Relaxed structures: Ga3As2Sb

In Ga3As2Sb, every Ga atom was replaced by Al or In. Each began in the structure of Ga3As2Sb, and the atoms and the lattice relaxed within its symmetry.

Ga3As2Sb (I-4m2), relaxed in PBE+D3(BJ) (GPAW):
{"group": "I-4m2", "cell": {"a": 4.141, "c": 17.479}, "sites": [["As", "4f", 0, 0.5, 0.0794], ["Ga", "2a", 0, 0, 0], ["Ga", "4e", 0, 0, 0.341], ["Sb", "2d", 0, 0.5, 0.75]]}

In3As2Sb (I-4m2), relaxed in PBE+D3(BJ) (GPAW):
{"group": "I-4m2", "cell": {"a": 4.42, "c": 18.659}, "sites": [["As", "4f", 0, 0.5, 0.0794], ["In", "2a", 0, 0, 0], ["In", "4e", 0, 0, 0.341], ["Sb", "2d", 0, 0.5, 0.75]]}

Al3As2Sb (I-4m2), held on the lattice of Ga3As2Sb, relaxed in PBE+D3(BJ) (GPAW):
{"group": "I-4m2", "cell": {"a": 4.141, "c": 17.478}, "sites": [["Al", "2a", 0, 0, 0], ["Al", "4e", 0, 0, 0.342], ["As", "4f", 0, 0.5, 0.0788], ["Sb", "2d", 0, 0.5, 0.75]]}

Al3As2Sb (I-4m2), held on the lattice of Ga3As2Sb, relaxed in r2SCAN (VASP):
{"group": "I-4m2", "cell": {"a": 4.126, "c": 17.432}, "sites": [["Al", "2a", 0, 0, 0], ["Al", "4e", 0, 0, 0.3424], ["As", "4f", 0, 0.5, 0.0786], ["Sb", "2d", 0, 0.5, 0.75]]}
